Relaxed structures: InAl5N4P2

In InAl5N4P2, one Al atom in 15 (site 3 of 5) was replaced by Fe or Ge. All runs used one cell of 36 atoms, in which the atoms and the lattice relaxed.

Fe substituting for Al (site 3 of 5) in InAl5N4P2 (Cm), 1 in 15, spin-polarized, relaxed in PBEsol:
36
Lattice="-6.4026 -4.971 0.1367 6.4026 -4.971 -0.1367 -2.2364 0 7.9137" pbc="T T T"
Al 3.27 -6.58 0.69
Al 3.27 -3.362 0.69
Al -3.152 -4.971 0.804
Al 0.344 -8.249 0.939
Al 0.328 -4.971 0.947
Al 0.344 -1.693 0.939
N 1.456 -6.621 1.436
N 1.456 -3.321 1.436
N -4.943 -4.971 1.576
N -1.506 -8.256 1.89
N -1.559 -4.971 1.896
N -1.506 -1.686 1.89
Al 4.689 -4.971 2.671
Al -1.709 -6.623 2.874
Al -1.709 -3.318 2.874
Al 2.167 -6.6 3.33
Al 2.167 -3.342 3.33
Al -4.225 -4.971 3.465
N 3.091 -4.971 3.688
N -3.305 -6.631 4.014
N -3.305 -3.311 4.014
P 0.068 -6.566 4.243
P 0.068 -3.376 4.243
P -6.341 -4.971 4.322
In -0.481 -8.297 5.869
Fe 3.533 -4.971 5.943
In -0.481 -1.645 5.869
In -0.373 -4.971 6.03
Al -3.008 -6.613 6.064
Al -3.008 -3.329 6.064
N -2.282 -8.165 6.923
N -2.313 -4.971 6.859
N -2.282 -1.777 6.923
P 1.688 -4.971 7.166
P -4.939 -6.652 7.32
P -4.939 -3.29 7.32

Ge substituting for Al (site 3 of 5) in InAl5N4P2 (Cm), 1 in 15, relaxed in PBEsol:
36
Lattice="-6.3841 -4.9591 0.1226 6.3841 -4.9591 -0.1226 -2.2085 0 8.1092" pbc="T T T"
Al 3.25 -6.581 0.851
Al -3.112 -4.959 0.852
Al 3.25 -3.337 0.851
Al 0.354 -8.228 0.978
Al 0.336 -4.959 0.97
Al 0.354 -1.69 0.978
N 1.393 -6.661 1.452
N 1.393 -3.257 1.452
N -4.906 -4.959 1.632
N -1.416 -8.201 1.915
N -1.416 -1.717 1.915
N -1.518 -4.959 1.96
Al 4.735 -4.959 2.642
Al -1.661 -6.609 2.961
Al -1.661 -3.31 2.961
N 2.984 -4.959 3.103
Al 2.126 -6.591 3.324
Al 2.126 -3.327 3.324
Al -4.224 -4.959 3.546
N -3.285 -6.633 4.086
N -3.285 -3.286 4.086
P 0.091 -6.577 4.39
P -6.362 -4.959 4.436
P 0.091 -3.341 4.39
In -0.4 -8.291 6.063
In -0.34 -4.959 6.148
In -0.4 -1.627 6.063
Al -2.976 -6.619 6.245
Ge 3.393 -4.959 6.158
Al -2.976 -3.299 6.245
N -2.269 -4.959 7.012
N -2.211 -8.184 7.147
N -2.211 -1.734 7.147
P 1.547 -4.959 7.544
P -4.881 -6.663 7.562
P -4.881 -3.255 7.562
